Relaxed structures: Ca3InGa

The outermost plane of Ca on both faces of a (001) film of Ca3InGa was replaced by Li, Y or Ba. The film has 15 atoms in its cell. They relaxed, at the in-plane lattice that an earlier step gave it.

A (001) film of Ca3InGa, about 8 Å thick ({110} on the underlying tetragonal axes), relaxed in PBEsol:
15
Lattice="10.6017 0.0002 0 -1.3102 5.1051 0 0 0 18.2694" pbc="T T F"
Ca 4.293 3.822 6.44
In 6.729 1.727 6.479
Ca 0.827 2.933 6.465
Ca 7.819 4.727 6.561
Ga 3.202 0.822 6.661
Ca 1.393 0.357 9.135
Ca 5.018 1.288 9.135
Ca 8.531 2.189 9.135
In 2.528 3.37 9.135
Ga 6.108 4.288 9.135
Ga 3.202 0.822 11.608
Ca 7.819 4.727 11.708
In 6.729 1.727 11.791
Ca 0.827 2.933 11.805
Ca 4.293 3.822 11.829

A (001) film of Ca3InGa, about 8 Å thick ({110} on the underlying tetragonal axes), with Li for the outermost Ca, relaxed in PBEsol:
15
Lattice="10.6017 0.0002 0 -1.3102 5.1051 0 0 0 18.3886" pbc="T T F"
In 6.398 1.642 6.489
Li 1.365 3.071 6.643
Li 7.24 4.579 6.744
Ga 3.454 0.886 6.839
Li 4.361 3.84 7.08
Ca 1.35 0.346 9.194
Ca 5.116 1.313 9.194
Ca 8.553 2.195 9.194
In 2.408 3.339 9.194
Ga 6.254 4.326 9.194
Li 4.361 3.84 11.309
Ga 3.454 0.886 11.55
Li 7.24 4.579 11.645
Li 1.365 3.071 11.745
In 6.398 1.642 11.9

A (001) film of Ca3InGa, about 8 Å thick ({110} on the underlying tetragonal axes), with Y for the outermost Ca, relaxed in PBEsol:
15
Lattice="10.6017 0.0002 0 -1.3102 5.1051 0 0 0 18.3886" pbc="T T F"
In 6.763 1.736 6.43
Ga 3.17 0.814 6.624
Y 0.855 2.94 6.665
Y 4.297 3.824 6.679
Y 7.771 4.715 6.818
Ca 1.295 0.332 9.194
Ca 5.045 1.295 9.194
Ca 8.665 2.224 9.194
In 2.5 3.362 9.194
Ga 6.1 4.286 9.194
Y 7.771 4.715 11.571
Y 0.855 2.94 11.723
Y 4.297 3.824 11.71
Ga 3.17 0.814 11.765
In 6.763 1.736 11.959

A (001) film of Ca3InGa, about 8 Å thick ({110} on the underlying tetragonal axes), with Ba for the outermost Ca, relaxed in PBEsol:
15
Lattice="10.6017 0.0002 0 -1.3102 5.1051 0 0 0 18.3886" pbc="T T F"
Ba 4.234 3.807 5.981
Ba 0.727 2.907 6.23
Ba 7.978 4.768 6.259
In 6.794 1.744 6.65
Ga 3.11 0.798 6.793
Ca 1.357 0.348 9.194
Ca 5.002 1.284 9.194
Ca 8.579 2.202 9.194
In 2.524 3.368 9.194
Ga 6.173 4.305 9.194
Ga 3.11 0.798 11.596
In 6.794 1.744 11.739
Ba 7.978 4.768 12.13
Ba 0.727 2.907 12.159
Ba 4.234 3.807 12.408
